Orthorhombic HfZr2Ni4Ge2Si2 from first principles

This crystal was modelled from Zr3Ni4Ge2Si2 (Immm) by replacing 33.3% of the Zr by Hf in an ordered pattern.

Method
Structure relaxed by r2SCAN in a DFT program. Relaxed separately: the hybrid HSE06 and the machine-learned potential PET-OMat-S.

Computing times, on virtual CPUs of a shared AMD EPYC server
Method | k-points | One run
r2SCAN | 8×8×8 | 2.6 min on 1 CPU
r2SCAN+rVV10 | 8×8×8 | 86 s on 1 CPU
HSE06 | 8×8×8 | 62 s on 16 CPUs
PET-OMat-S | n/a | under 1 s on 1 CPU
One run is the wall time to compute the 11-atom cell from scratch, at fixed geometry with those k-points, plus any analysis of its bands, orbitals and charges, which differs between methods.

The properties listed below are for a state with no moment on Ni. HSE06 tends to make a metal's bands too wide and its moments too large, so a GGA is often nearer to measurement. The density of states is a broadened average over interpolated bands, and can be 20% or more from the value at the Fermi level itself.

Structure
data_HfZr2Ni4Ge2Si2
_symmetry_space_group_name_H-M 'Immm'
_symmetry_Int_Tables_number 71
_cell_length_a 3.867
_cell_length_b 6.41
_cell_length_c 12.813
_cell_angle_alpha 90
_cell_angle_beta 90
_cell_angle_gamma 90
loop_
_atom_site_label
_atom_site_fract_x
_atom_site_fract_y
_atom_site_fract_z
Si1 0 0 0.2129
Ni1 0 0.3016 0.3191
Ge1 0 0.2023 0.5
Hf1 0 0 0
Zr1 0 0.5 0.1288

Properties
Property | Method and value
Formation energy (eV/atom) | r2SCAN gives −0.834, HSE06 gives −0.865, PET-OMat-S gives −0.791
Volume per atom (Å³) | r2SCAN gives 14.44, HSE06 gives 14.39, PET-OMat-S gives 14.68
Bulk modulus (GPa) | r2SCAN gives 174, PET-OMat-S gives 157
Density of states within 0.4 eV of E_F (states/eV per atom) | r2SCAN gives 0.37, HSE06 gives 0.28
Shear modulus (GPa) | r2SCAN gives 108, PET-OMat-S gives 88

It has no band gap in r2SCAN. It has none in HSE06 either.

Stability
At 0 K, PBEsol in a DFT program finds no imaginary vibration at the zone centre. Its r2SCAN energy of mixing from Zr3Ni4Ge2Si2 and Hf3Ni4Ge2Si2 in the Immm structure is +14 meV/atom.